Tetragonal MgHgZn2S4 from first principles

This crystal was modelled from CdHgZn2Te4 (P-4m2; itself made from HgZnTe2 by substitution) by replacing Cd by Mg, then replacing Te by S.

How was it computed?
Our DFT code relaxed the cell in HSE06, with our DFT code's soft PAW datasets, plane waves to 420 eV, Gaussian smearing of 0.02 eV. A copy was also relaxed with r2SCAN (our DFT code) and the machine-learned potential PET-OMAD-S+D3(BJ).

Computing times, on virtual CPUs of a shared AMD EPYC server
Method | k-points | One run
HSE06 (our DFT code) | 7×7×3 | 50 s on 4 CPUs
r2SCAN (our DFT code) | 7×7×3 | 47 s on 1 CPU
GLLB-SC (GPAW) | 7×7×3 | not given
TASK (GPAW) | 7×7×3 | not given
HISS (our DFT code) | 4×4×2 | 78 s on 1 CPU
PET-OMAD-S+D3(BJ) | n/a | under 1 s on 1 CPU
One run is the wall time to compute the 8-atom cell from scratch, at fixed geometry with those k-points, plus any analysis of its bands, orbitals and charges, which differs between methods. Semilocal runs correct the energies, forces and stresses of HISS (our DFT code) for a coarse k-mesh, and a single run's time leaves them out.

Spin-orbit coupling is left out of the properties listed below, though the crystal holds Hg. The formation energy's elemental references include the S8 molecule.

Where are the atoms?
{"space_group": "P-4m2 (No. 115)", "abc_angstrom": [3.954, 3.954, 11.28], "angles": [90, 90, 90], "sites": [["Zn", "2f", 0.5, 0.5, 0.2567], ["Mg", "1d", 0, 0, 0.5], ["S", "2g", 0, 0.5, 0.1419], ["S", "2g", 0.5, 0, 0.3729], ["Hg", "1a", 0, 0, 0]]}

Mg has 4 S at 2.44 Å; Zn has 4 S at 2.36 to 2.37 Å; Hg has 4 S at 2.54 Å.

What does the calculation predict?
Property | Method and value
Band gap (eV) | HSE06 gives 2.36, r2SCAN gives 1.76
Formation energy (eV/atom) | HSE06 gives −0.927, r2SCAN gives −0.954, PET-OMAD-S+D3(BJ) gives −0.855
Volume per atom (Å³) | HSE06 gives 22.04, r2SCAN gives 21.83, PET-OMAD-S+D3(BJ) gives 20.82
Bulk modulus (GPa) | PET-OMAD-S+D3(BJ) gives 71
Harmonic-mean electron mass (m_e) | r2SCAN gives 0.198
Harmonic-mean hole mass (m_e) | r2SCAN gives 0.48

In HSE06 the gap is direct.

What is known of its stability?
At 0 K, HSE06 finds no imaginary vibration at the zone centre.